Monoclinic MoCr3O8 from first principles

This crystal was built from WCr3O8 (Pm; itself made from CrO2 by substitution) by replacing W by Mo.

Method
We optimised the atoms and lattice with plane-wave PBE, keeping the symmetry. We then ran r2SCAN+rVV10 on the result. For comparison we relaxed it with the machine-learned potential PET-OMat-S.

Computing times, on virtual CPUs of a shared Intel Xeon (Granite Rapids) server
Method | k-points | One run
PBE | 7×11×3 | 2.2 min on 4 CPUs
r2SCAN+rVV10 | 7×11×3 | 4.9 min on 2 CPUs
PET-OMat-S | n/a | under 1 s on 1 CPU
One run is the wall time to compute the 12-atom cell from scratch, at fixed geometry with those k-points, plus any analysis of its bands, orbitals and charges, which differs between methods.

The density of states is a broadened average over interpolated bands, and can be 20% or more from the value at the Fermi level itself. PBE often misses the gap of magnetic compounds like this one. Bulk MoCr3O8 was computed with parallel spins. At its relaxed geometry under PBE, the lower of two antiparallel starts ends about 105 meV per magnetic atom higher, and no other order was tried.

Structure
The crystal is monoclinic (Pm). Its primitive cell in POSCAR format:
MoCr3O8
1.0
4.8537 0 -0.0042
0 2.921 0
-0.1522 0 9.4661
O Cr Mo
8 3 1
Direct
0.3244 0 0.2738
0.1945 0 0.7774
0.6887 0.5 0.7254
0.8255 0.5 0.2292
0.696 0 0.4615
0.7834 0 0.9736
0.3056 0.5 0.5282
0.1882 0.5 0.0387
0.4693 0 0.6239
0.0243 0 0.1494
0.532 0.5 0.3571
0.968 0.5 0.8619

Properties
Method | Formation energy (eV/atom) | Spin moment per atom (μB) | Volume per atom (Å³) | Density of states within 0.4 eV of E_F (states/eV per atom)
PBE | −1.873 | 0.61 | 11.18 | 0.37
PET-OMat-S | n/a | n/a | 11.61 | n/a
r2SCAN+rVV10 | n/a | 0.62 | n/a | 0.31

It has no band gap in PBE, and the states at the Fermi level are mainly Cr d and O p.

Stability
At 0 K, PET-OMat-S finds it unstable, with imaginary vibration at the zone centre (down to 31i cm⁻¹).